Crystal record: SnGeSi3 (C2/m)

The starting structure is that of Si (Fd-3m), with 1/5 of the Si replaced by Sn and 1/5 of the Si replaced by Ge in one ordered arrangement.

r2SCAN: meta-GGA DFT (VASP), gave the structure
HSE06: hybrid DFT (VASP), at the r2SCAN geometry
PBEsol: plane-wave DFT (GPAW), relaxed for itself

Computing times, on virtual CPUs of a shared Intel Xeon server
Method | k-points | One run
r2SCAN (VASP) | 8×8×8 | not given
PBEsol (GPAW) | 8×8×8 | 6.4 min on 8 CPUs
revTPSS (VASP) | 8×8×8 | not given
HSE06 (VASP) | 5×5×5 | not given
One run is the wall time to compute the 10-atom cell from scratch, at fixed geometry with those k-points, plus any analysis of its bands, orbitals and charges, which differs between methods.

The crystal is monoclinic (C2/m). Its primitive cell in extended XYZ format, in Å:
10
Lattice="0 -4.0355 0 -6.6432 2.0177 -0.0155 -1.8318 2.0177 -8.6427" pbc="T T T"
Si -6.107 2.018 -6.082
Si -2.482 2.018 -7.653
Si -3.637 -2.018 -0.591
Si -4.838 2.018 -8.068
Si -5.993 -2.018 -1.005
Si -2.368 -2.018 -2.576
Ge -1.819 0 -6.468
Ge -6.656 0 -2.19
Sn -5.596 0 -4.604
Sn -2.879 0 -4.054

At 0 K, the machine-learned potential MACE-MPA-0 finds no imaginary vibration in a supercell of 80 atoms. In r2SCAN it is unstable against its elements.

Band gap (eV): r2SCAN gives 0.52, HSE06 gives 0.88, PBEsol gives 0.26
Formation energy (eV/atom): r2SCAN gives 0.078, PBEsol gives 0.068
Volume per atom (Å³): r2SCAN gives 23.16, PBEsol gives 23.09
Harmonic-mean electron mass (m_e): r2SCAN gives 0.243
Harmonic-mean hole mass (m_e): r2SCAN gives 0.15

In r2SCAN the gap is indirect; the valence edge is mainly Si p and Sn p. SOGGA11 typically makes a semiconductor's gap 1.0 eV too narrow. SOGGA11 in the program VASP disagrees on the band gap, giving 0.00 eV.